Relaxed structures: V

Superlattices of V and Cr were built with (001) interfaces. Each has n planes of V and then n of Cr, and n was varied. Each stands free: its atoms and lattice relaxed, so the two kinds of layer share one in-plane lattice. The two pure crystals are given unstrained, in the same structure.

V (Im-3m), relaxed in SCAN (VASP):
{"group": "Im-3m", "cell": {"a": 2.969}, "sites": [["V", "2a", 0, 0, 0]]}

VCr (Pm-3m), 1 + 1 superlattice, relaxed in PBEsol (Quantum ESPRESSO):
{"group": "Pm-3m", "cell": {"a": 2.877}, "sites": [["Cr", "1a", 0, 0, 0], ["V", "1b", 0.5, 0.5, 0.5]]}

VCr (Pm-3m), 1 + 1 superlattice, relaxed in LDA (VASP):
{"group": "Pm-3m", "cell": {"a": 2.851}, "sites": [["Cr", "1a", 0, 0, 0], ["V", "1b", 0.5, 0.5, 0.5]]}

VCr (Pm-3m), 1 + 1 superlattice, relaxed in SCAN (VASP):
{"group": "Pm-3m", "cell": {"a": 2.883}, "sites": [["Cr", "1a", 0, 0, 0], ["V", "1b", 0.5, 0.5, 0.5]]}

VCr (P4/nmm), 2 + 2 superlattice, relaxed in PBEsol (Quantum ESPRESSO):
{"group": "P4/nmm", "origin": 2, "cell": {"a": 2.867, "c": 5.805}, "sites": [["Cr", "2c", 0.25, 0.25, 0.1189], ["V", "2c", 0.25, 0.25, 0.631]]}

VCr (P4/nmm), 2 + 2 superlattice, relaxed in LDA (SIESTA):
{"group": "P4/nmm", "origin": 2, "cell": {"a": 2.849, "c": 5.751}, "sites": [["Cr", "2c", 0.25, 0.25, 0.119], ["V", "2c", 0.25, 0.25, 0.631]]}

VCr (P4/mmm), 3 + 3 superlattice, relaxed in PBEsol (Quantum ESPRESSO):
{"group": "P4/mmm", "cell": {"a": 2.87, "c": 8.7}, "sites": [["Cr", "1c", 0.5, 0.5, 0], ["Cr", "2g", 0, 0, 0.1601], ["V", "1b", 0, 0, 0.5], ["V", "2h", 0.5, 0.5, 0.3248]]}

VCr (P4/mmm), 3 + 3 superlattice, relaxed in LDA (SIESTA):
{"group": "P4/mmm", "cell": {"a": 2.85, "c": 8.632}, "sites": [["Cr", "1c", 0.5, 0.5, 0], ["Cr", "2g", 0, 0, 0.16], ["V", "1b", 0, 0, 0.5], ["V", "2h", 0.5, 0.5, 0.3248]]}

Cr (Im-3m), relaxed in SCAN (VASP):
{"group": "Im-3m", "cell": {"a": 2.809}, "sites": [["Cr", "2a", 0, 0, 0]]}
